Relaxed structures: Ir2Al3

One point defect at a time was put into Ir2Al3: Ir vacancy; Al-on-Ir antisite; Al interstitial. The perfect cell has 45 atoms. Its lattice was held, and the atoms relaxed.

A neutral Ir vacancy in Ir2Al3 (P-3m1), 45-atom cell, relaxed in r2SCAN:
{"group": "R3m", "cell": {"a": 12.534, "c": 15.37}, "sites": [["Al", "3a", 0, 0, 0.3364], ["Al", "3a", 0, 0, 0.673], ["Al", "3a", 0, 0, 0.9986], ["Al", "9b", 0.1102, 0.2204, 0.8879], ["Al", "9b", 0.1104, 0.2208, 0.2306], ["Al", "9b", 0.1106, 0.5553, 0.221], ["Al", "9b", 0.2119, 0.4238, 0.7696], ["Al", "9b", 0.219, 0.1095, 0.4355], ["Al", "9b", 0.2219, 0.4437, 0.437], ["Al", "18c", 0.0012, 0.3367, 0.008], ["Ir", "3a", 0, 0, 0.5025], ["Ir", "3a", 0, 0, 0.8323], ["Ir", "9b", 0.2208, 0.1104, 0.945], ["Ir", "9b", 0.2213, 0.1106, 0.2717], ["Ir", "9b", 0.2213, 0.1106, 0.6078], ["Ir", "18c", 0.001, 0.3338, 0.1701]]}

A neutral Ir vacancy in Ir2Al3 (P-3m1), 45-atom cell, relaxed in PBEsol:
{"group": "R3m", "cell": {"a": 12.521, "c": 15.344}, "sites": [["Al", "3a", 0, 0, 0.003], ["Al", "3a", 0, 0, 0.34], ["Al", "3a", 0, 0, 0.6678], ["Al", "9b", 0.1097, 0.2195, 0.8955], ["Al", "9b", 0.1103, 0.2205, 0.5546], ["Al", "9b", 0.1106, 0.5553, 0.8881], ["Al", "9b", 0.213, 0.4261, 0.4363], ["Al", "9b", 0.2191, 0.1096, 0.1021], ["Al", "9b", 0.2219, 0.4438, 0.1035], ["Al", "18c", 0.0011, 0.3366, 0.6748], ["Ir", "3a", 0, 0, 0.1696], ["Ir", "3a", 0, 0, 0.5], ["Ir", "9b", 0.2209, 0.1104, 0.6109], ["Ir", "9b", 0.2217, 0.1108, 0.9383], ["Ir", "9b", 0.2217, 0.1109, 0.2739], ["Ir", "18c", 0.001, 0.3338, 0.8373]]}

A neutral Al-on-Ir antisite in Ir2Al3 (P-3m1), 45-atom cell, relaxed in r2SCAN:
{"group": "R3m", "cell": {"a": 12.534, "c": 15.37}, "sites": [["Al", "3a", 0, 0, 0.0056], ["Al", "3a", 0, 0, 0.1791], ["Al", "3a", 0, 0, 0.348], ["Al", "3a", 0, 0, 0.6774], ["Al", "9b", 0.1, 0.55, 0.9012], ["Al", "9b", 0.1094, 0.5547, 0.2186], ["Al", "9b", 0.1098, 0.5549, 0.5555], ["Al", "9b", 0.2139, 0.4278, 0.7671], ["Al", "9b", 0.2217, 0.4435, 0.4367], ["Al", "9b", 0.2219, 0.4437, 0.1013], ["Al", "18c", 0.0007, 0.3325, 0.3399], ["Ir", "3a", 0, 0, 0.5054], ["Ir", "3a", 0, 0, 0.8363], ["Ir", "9b", 0.2127, 0.1063, 0.2684], ["Ir", "9b", 0.2169, 0.1084, 0.6088], ["Ir", "9b", 0.2212, 0.1106, 0.9419], ["Ir", "18c", 0.0013, 0.3343, 0.1684]]}

A neutral Al-on-Ir antisite in Ir2Al3 (P-3m1), 45-atom cell, relaxed in PBEsol:
{"group": "R3m", "cell": {"a": 12.521, "c": 15.344}, "sites": [["Al", "3a", 0, 0, 0.0147], ["Al", "3a", 0, 0, 0.3441], ["Al", "3a", 0, 0, 0.6726], ["Al", "3a", 0, 0, 0.8453], ["Al", "9b", 0.1004, 0.5502, 0.5677], ["Al", "9b", 0.1095, 0.5548, 0.8855], ["Al", "9b", 0.1097, 0.5549, 0.2223], ["Al", "9b", 0.214, 0.428, 0.4336], ["Al", "9b", 0.2218, 0.4436, 0.1032], ["Al", "9b", 0.2218, 0.4437, 0.7679], ["Al", "18c", 0.0007, 0.3325, 0.0067], ["Ir", "3a", 0, 0, 0.1725], ["Ir", "3a", 0, 0, 0.5035], ["Ir", "9b", 0.213, 0.1065, 0.9349], ["Ir", "9b", 0.2169, 0.1084, 0.275], ["Ir", "9b", 0.2212, 0.1106, 0.608], ["Ir", "18c", 0.0013, 0.3343, 0.8356]]}

A neutral Al interstitial in Ir2Al3 (P-3m1), 45-atom cell, relaxed in r2SCAN:
{"group": "R-3m", "cell": {"a": 12.534, "c": 15.37}, "sites": [["Al", "3a", 0, 0, 0], ["Al", "3b", 0, 0, 0.5], ["Al", "6c", 0, 0, 0.1851], ["Al", "18g", 0, 0.3357, 0.5], ["Al", "18h", 0.0974, 0.5487, 0.7162], ["Al", "18h", 0.1097, 0.5548, 0.382], ["Al", "18h", 0.1107, 0.2214, 0.3805], ["Ir", "18h", 0.1073, 0.2146, 0.8888], ["Ir", "18h", 0.1095, 0.5547, 0.8865], ["Ir", "18h", 0.1104, 0.2208, 0.5519]]}

A neutral Al interstitial in Ir2Al3 (P-3m1), 45-atom cell, relaxed in PBEsol:
{"group": "R-3m", "cell": {"a": 12.521, "c": 15.344}, "sites": [["Al", "3a", 0, 0, 0], ["Al", "3b", 0, 0, 0.5], ["Al", "6c", 0, 0, 0.1864], ["Al", "18g", 0, 0.3359, 0.5], ["Al", "18h", 0.0971, 0.5486, 0.716], ["Al", "18h", 0.1093, 0.5547, 0.3819], ["Al", "18h", 0.1107, 0.2214, 0.3803], ["Ir", "18h", 0.107, 0.2141, 0.8885], ["Ir", "18h", 0.1093, 0.5547, 0.886], ["Ir", "18h", 0.1103, 0.2207, 0.5514]]}
